Relaxed structures: NbTi3C4

In NbTi3C4, every Nb atom was replaced by V, Hf or Ta. Each began in the structure of NbTi3C4, and the atoms and the lattice relaxed within its symmetry.

NbTi3C4 (Cmmm), relaxed in r2SCAN (our DFT code):
{"group": "Cmmm", "cell": {"a": 6.176, "b": 8.734, "c": 3.093}, "sites": [["C", "4h", 0.2463, 0, 0.5], ["C", "4i", 0, 0.2484, 0], ["Nb", "2b", 0, 0.5, 0], ["Ti", "2a", 0, 0, 0], ["Ti", "4f", 0.25, 0.25, 0.5]]}

NbTi3C4 (Cmmm), relaxed in PBEsol (our DFT code):
{"group": "Cmmm", "cell": {"a": 6.129, "b": 8.666, "c": 3.07}, "sites": [["C", "4h", 0.2458, 0, 0.5], ["C", "4i", 0, 0.2481, 0], ["Nb", "2b", 0, 0.5, 0], ["Ti", "2a", 0, 0, 0], ["Ti", "4f", 0.25, 0.25, 0.5]]}

NbTi3C4 (Cmmm), relaxed in SCAN+rVV10 (VASP):
{"group": "Cmmm", "cell": {"a": 6.157, "b": 8.719, "c": 3.089}, "sites": [["C", "4h", 0.2461, 0, 0.5], ["C", "4i", 0, 0.2484, 0], ["Nb", "2b", 0, 0.5, 0], ["Ti", "2a", 0, 0, 0], ["Ti", "4f", 0.25, 0.25, 0.5]]}

NbTi3C4 (Cmmm), relaxed in LAK (VASP):
{"group": "Cmmm", "cell": {"a": 6.222, "b": 8.797, "c": 3.115}, "sites": [["C", "4h", 0.2465, 0, 0.5], ["C", "4i", 0, 0.2485, 0], ["Nb", "2b", 0, 0.5, 0], ["Ti", "2a", 0, 0, 0], ["Ti", "4f", 0.25, 0.25, 0.5]]}

NbTi3C4 (Cmmm), relaxed in HSE06 (our DFT code):
{"group": "Cmmm", "cell": {"a": 6.145, "b": 8.674, "c": 3.076}, "sites": [["C", "4h", 0.2461, 0, 0.5], ["C", "4i", 0, 0.2483, 0], ["Nb", "2b", 0, 0.5, 0], ["Ti", "2a", 0, 0, 0], ["Ti", "4f", 0.25, 0.25, 0.5]]}

NbTi3C4 (Cmmm), relaxed in HISS (our DFT code):
{"group": "Cmmm", "cell": {"a": 6.126, "b": 8.648, "c": 3.067}, "sites": [["C", "4h", 0.2461, 0, 0.5], ["C", "4i", 0, 0.2483, 0], ["Nb", "2b", 0, 0.5, 0], ["Ti", "2a", 0, 0, 0], ["Ti", "4f", 0.25, 0.25, 0.5]]}

NbTi3C4 (Cmmm), relaxed in LDA (SIESTA):
{"group": "Cmmm", "cell": {"a": 6.103, "b": 8.629, "c": 3.056}, "sites": [["C", "4h", 0.2452, 0, 0.5], ["C", "4i", 0, 0.2478, 0], ["Nb", "2b", 0, 0.5, 0], ["Ti", "2a", 0, 0, 0], ["Ti", "4f", 0.25, 0.25, 0.5]]}

VTi3C4 (Cmmm), relaxed in LAK (VASP):
{"group": "Cmmm", "cell": {"a": 6.099, "b": 8.619, "c": 3.048}, "sites": [["C", "4h", 0.2436, 0.5, 0.5], ["C", "4i", 0, 0.2533, 0], ["Ti", "2a", 0, 0, 0], ["Ti", "4f", 0.25, 0.25, 0.5], ["V", "2b", 0, 0.5, 0]]}

VTi3C4 (Cmmm), relaxed in HSE06 (our DFT code):
{"group": "Cmmm", "cell": {"a": 6.021, "b": 8.486, "c": 3.007}, "sites": [["C", "4h", 0.2431, 0.5, 0.5], ["C", "4i", 0, 0.2537, 0], ["Ti", "2a", 0, 0, 0], ["Ti", "4f", 0.25, 0.25, 0.5], ["V", "2b", 0, 0.5, 0]]}

VTi3C4 (Cmmm), relaxed in HISS (our DFT code):
{"group": "Cmmm", "cell": {"a": 5.999, "b": 8.451, "c": 2.996}, "sites": [["C", "4h", 0.2429, 0.5, 0.5], ["C", "4i", 0, 0.2539, 0], ["Ti", "2a", 0, 0, 0], ["Ti", "4f", 0.25, 0.25, 0.5], ["V", "2b", 0, 0.5, 0]]}

HfTi3C4 (Cmmm), relaxed in LAK (VASP):
{"group": "Cmmm", "cell": {"a": 6.288, "b": 8.881, "c": 3.148}, "sites": [["C", "4h", 0.2416, 0, 0.5], ["C", "4i", 0, 0.2458, 0], ["Hf", "2b", 0, 0.5, 0], ["Ti", "2a", 0, 0, 0], ["Ti", "4f", 0.25, 0.25, 0.5]]}

HfTi3C4 (Cmmm), relaxed in HSE06 (our DFT code):
{"group": "Cmmm", "cell": {"a": 6.217, "b": 8.789, "c": 3.114}, "sites": [["C", "4h", 0.2403, 0, 0.5], ["C", "4i", 0, 0.2452, 0], ["Hf", "2b", 0, 0.5, 0], ["Ti", "2a", 0, 0, 0], ["Ti", "4f", 0.25, 0.25, 0.5]]}

HfTi3C4 (Cmmm), relaxed in HISS (our DFT code):
{"group": "Cmmm", "cell": {"a": 6.202, "b": 8.765, "c": 3.105}, "sites": [["C", "4h", 0.2402, 0, 0.5], ["C", "4i", 0, 0.2451, 0], ["Hf", "2b", 0, 0.5, 0], ["Ti", "2a", 0, 0, 0], ["Ti", "4f", 0.25, 0.25, 0.5]]}

TaTi3C4 (Cmmm), relaxed in SCAN+rVV10 (VASP):
{"group": "Cmmm", "cell": {"a": 6.149, "b": 8.71, "c": 3.084}, "sites": [["C", "4h", 0.2477, 0, 0.5], ["C", "4i", 0, 0.2492, 0], ["Ta", "2b", 0, 0.5, 0], ["Ti", "2a", 0, 0, 0], ["Ti", "4f", 0.25, 0.25, 0.5]]}

TaTi3C4 (Cmmm), relaxed in LAK (VASP):
{"group": "Cmmm", "cell": {"a": 6.215, "b": 8.791, "c": 3.111}, "sites": [["C", "4h", 0.2479, 0, 0.5], ["C", "4i", 0, 0.2492, 0], ["Ta", "2b", 0, 0.5, 0], ["Ti", "2a", 0, 0, 0], ["Ti", "4f", 0.25, 0.25, 0.5]]}

TaTi3C4 (Cmmm), relaxed in HSE06 (our DFT code):
{"group": "Cmmm", "cell": {"a": 6.144, "b": 8.675, "c": 3.077}, "sites": [["C", "4h", 0.2468, 0, 0.5], ["C", "4i", 0, 0.2486, 0], ["Ta", "2b", 0, 0.5, 0], ["Ti", "2a", 0, 0, 0], ["Ti", "4f", 0.25, 0.25, 0.5]]}

TaTi3C4 (Cmmm), relaxed in HISS (our DFT code):
{"group": "Cmmm", "cell": {"a": 6.124, "b": 8.648, "c": 3.067}, "sites": [["C", "4h", 0.2468, 0, 0.5], ["C", "4i", 0, 0.2486, 0], ["Ta", "2b", 0, 0.5, 0], ["Ti", "2a", 0, 0, 0], ["Ti", "4f", 0.25, 0.25, 0.5]]}

TaTi3C4 (Cmmm), relaxed in LDA (SIESTA):
{"group": "Cmmm", "cell": {"a": 6.095, "b": 8.62, "c": 3.052}, "sites": [["C", "4h", 0.2468, 0, 0.5], ["C", "4i", 0, 0.2486, 0], ["Ta", "2b", 0, 0.5, 0], ["Ti", "2a", 0, 0, 0], ["Ti", "4f", 0.25, 0.25, 0.5]]}

HfTi3C4 (Cmmm), held on the lattice of NbTi3C4, relaxed in r2SCAN (our DFT code):
{"group": "Cmmm", "cell": {"a": 6.176, "b": 8.734, "c": 3.093}, "sites": [["C", "4h", 0.241, 0, 0.5], ["C", "4i", 0, 0.2455, 0], ["Hf", "2b", 0, 0.5, 0], ["Ti", "2a", 0, 0, 0], ["Ti", "4f", 0.25, 0.25, 0.5]]}

HfTi3C4 (Cmmm), held on the lattice of NbTi3C4, relaxed in PBEsol (our DFT code):
{"group": "Cmmm", "cell": {"a": 6.129, "b": 8.666, "c": 3.07}, "sites": [["C", "4h", 0.2403, 0, 0.5], ["C", "4i", 0, 0.2452, 0], ["Hf", "2b", 0, 0.5, 0], ["Ti", "2a", 0, 0, 0], ["Ti", "4f", 0.25, 0.25, 0.5]]}

HfTi3C4 (Cmmm), held on the lattice of NbTi3C4, relaxed in LAK (VASP):
{"group": "Cmmm", "cell": {"a": 6.222, "b": 8.797, "c": 3.115}, "sites": [["C", "4h", 0.2412, 0, 0.5], ["C", "4i", 0, 0.2456, 0], ["Hf", "2b", 0, 0.5, 0], ["Ti", "2a", 0, 0, 0], ["Ti", "4f", 0.25, 0.25, 0.5]]}

HfTi3C4 (Cmmm), held on the lattice of NbTi3C4, relaxed in HSE06 (our DFT code):
{"group": "Cmmm", "cell": {"a": 6.145, "b": 8.674, "c": 3.076}, "sites": [["C", "4h", 0.2399, 0, 0.5], ["C", "4i", 0, 0.245, 0], ["Hf", "2b", 0, 0.5, 0], ["Ti", "2a", 0, 0, 0], ["Ti", "4f", 0.25, 0.25, 0.5]]}

HfTi3C4 (Cmmm), held on the lattice of NbTi3C4, relaxed in HISS (our DFT code):
{"group": "Cmmm", "cell": {"a": 6.126, "b": 8.648, "c": 3.067}, "sites": [["C", "4h", 0.2399, 0, 0.5], ["C", "4i", 0, 0.2449, 0], ["Hf", "2b", 0, 0.5, 0], ["Ti", "2a", 0, 0, 0], ["Ti", "4f", 0.25, 0.25, 0.5]]}
